Relaxed structures: TaNb3P4

The Nb and Ta atoms of TaNb3P4 were arranged in different patterns on the sites that they share. All patterns used one cell of 16 atoms with 8 of these sites, and the atoms and the lattice relaxed.

TaNb3P4 (P1), C2 order, relaxed in r2SCAN (VASP):
16
Lattice="2.358 -0.0018 5.7165 4.7023 4.7115 0.0004 -4.7273 4.7183 -0.0006" pbc="T T T"
Ta -2.37 4.717 0
Ta 2.345 4.713 0.001
P 2.351 2.356 0.945
P -0.012 4.715 0.945
P 4.702 4.711 0.945
P 2.339 7.07 0.944
Nb 1.18 1.177 2.857
Nb -1.192 3.537 2.857
Nb 3.523 3.534 2.857
Nb 1.167 5.892 2.857
P 1.165 3.537 3.807
P -1.189 5.893 3.807
P 3.526 5.89 3.807
P 1.152 8.252 3.807
Nb 2.352 2.356 5.71
Nb 2.339 7.071 5.71

TaNb3P4 (Cc), Cc order with 50% unlike pairs, relaxed in r2SCAN (VASP):
{"group": "Cc", "cell": {"a": 9.429, "b": 9.429, "c": 6.185, "beta": 112.42}, "sites": [["Nb", "4a", 0.0629, 0.3124, 0.5], ["Nb", "4a", 0.3121, 0.4376, 0.9988], ["Nb", "4a", 0.3122, 0.0628, 0.5], ["P", "4a", 0.1035, 0.4372, 0.165], ["P", "4a", 0.1037, 0.0623, 0.6663], ["P", "4a", 0.354, 0.1877, 0.1659], ["P", "4a", 0.3543, 0.3125, 0.6654], ["Ta", "4a", 0.0625, 0.1874, 0.9999]]}

TaNb3P4 (Cc), Cc order with 38% unlike pairs, relaxed in r2SCAN (VASP):
{"group": "Cc", "cell": {"a": 9.429, "b": 9.429, "c": 6.184, "beta": 112.41}, "sites": [["Nb", "4a", 0.062, 0.1873, 0.9989], ["Nb", "4a", 0.0623, 0.3124, 0.4998], ["Nb", "4a", 0.3125, 0.0626, 0.4998], ["P", "4a", 0.1039, 0.0624, 0.6653], ["P", "4a", 0.1044, 0.4376, 0.166], ["P", "4a", 0.3535, 0.1876, 0.165], ["P", "4a", 0.3538, 0.3127, 0.6663], ["Ta", "4a", 0.3129, 0.4376, 0]]}

TaNb3P4 (P1), Cm order, relaxed in r2SCAN (VASP):
16
Lattice="2.3577 -0.0001 5.7177 4.7029 4.7141 0.0004 -4.7257 4.7143 -0.0005" pbc="T T T"
Nb -0.006 2.358 0
Nb 2.345 4.715 0
P 2.354 2.355 0.945
P -0.013 4.716 0.945
P 4.705 4.712 0.945
P 2.338 7.073 0.946
Nb 1.178 1.176 2.857
Nb -1.189 3.537 2.857
Nb 3.53 3.533 2.857
Nb 1.162 5.895 2.858
P 1.17 3.536 3.806
P -1.192 5.893 3.81
P 3.522 5.893 3.806
P 1.159 8.25 3.81
Ta -0.011 4.714 5.712
Ta 2.341 7.071 5.712
